Relaxed structures: AuCuSnBi

One point defect at a time was put into AuCuSnBi: Cu vacancy; Sn-on-Cu antisite; Au vacancy. The perfect cell has 36 atoms. Its lattice was held, and the atoms relaxed.

A neutral Cu vacancy in AuCuSnBi (P3m1), 36-atom cell, relaxed in PBE:
{"group": "R3m", "cell": {"a": 13.336, "c": 16.118}, "sites": [["Au", "3a", 0, 0, 0.011], ["Au", "3a", 0, 0, 0.3411], ["Au", "3a", 0, 0, 0.6711], ["Au", "18c", 0.0024, 0.3401, 0.0015], ["Bi", "9b", 0.1044, 0.2088, 0.2383], ["Bi", "9b", 0.1098, 0.5549, 0.2432], ["Bi", "9b", 0.1107, 0.2214, 0.9104], ["Cu", "3a", 0, 0, 0.5032], ["Cu", "3a", 0, 0, 0.8344], ["Cu", "18c", 0.0031, 0.336, 0.8321], ["Sn", "9b", 0.2217, 0.4434, 0.7518], ["Sn", "9b", 0.2219, 0.4439, 0.0903], ["Sn", "9b", 0.2221, 0.4442, 0.4231]]}

A neutral Sn-on-Cu antisite in AuCuSnBi (P3m1), 36-atom cell, relaxed in PBE:
{"group": "R3m", "cell": {"a": 13.336, "c": 16.118}, "sites": [["Au", "3a", 0, 0, 0.3407], ["Au", "3a", 0, 0, 0.6692], ["Au", "3a", 0, 0, 0.9943], ["Au", "18c", 0.0002, 0.3338, 0.3369], ["Bi", "9b", 0.0957, 0.5478, 0.9128], ["Bi", "9b", 0.1087, 0.5544, 0.5747], ["Bi", "9b", 0.1105, 0.2211, 0.5747], ["Cu", "3a", 0, 0, 0.501], ["Cu", "3a", 0, 0, 0.8304], ["Cu", "18c", 0.0004, 0.3364, 0.1664], ["Sn", "3a", 0, 0, 0.1633], ["Sn", "9b", 0.2131, 0.4262, 0.7526], ["Sn", "9b", 0.2206, 0.1103, 0.7568], ["Sn", "9b", 0.2216, 0.4433, 0.089]]}

A neutral Au vacancy in AuCuSnBi (P3m1), 36-atom cell, relaxed in PBE:
{"group": "R3m", "cell": {"a": 13.336, "c": 16.118}, "sites": [["Au", "3a", 0, 0, 0.3353], ["Au", "3a", 0, 0, 0.666], ["Au", "18c", 0.003, 0.3362, 0.6706], ["Bi", "9b", 0.1053, 0.2105, 0.9109], ["Bi", "9b", 0.1097, 0.5548, 0.24], ["Bi", "9b", 0.1108, 0.2216, 0.2426], ["Cu", "3a", 0, 0, 0.1586], ["Cu", "3a", 0, 0, 0.498], ["Cu", "3a", 0, 0, 0.8283], ["Cu", "18c", 0.0022, 0.3396, 0.5009], ["Sn", "9b", 0.2177, 0.1089, 0.0906], ["Sn", "9b", 0.2219, 0.4438, 0.0896], ["Sn", "9b", 0.2221, 0.1111, 0.7534]]}
